Relaxed structures: Fe2PtPd

In Fe2PtPd, every Pd atom was replaced by Co or Ni. Each began in the structure of Fe2PtPd, and the atoms and the lattice relaxed within its symmetry.

Fe2PtCo (Pmmm), held on the lattice of Fe2PtPd, spin-polarized, relaxed in PBE (VASP):
{"group": "Pmmm", "cell": {"a": 2.715, "b": 3.766, "c": 5.442}, "sites": [["Co", "1f", 0.5, 0.5, 0], ["Fe", "2q", 0, 0, 0.2355], ["Pt", "1h", 0.5, 0.5, 0.5]]}
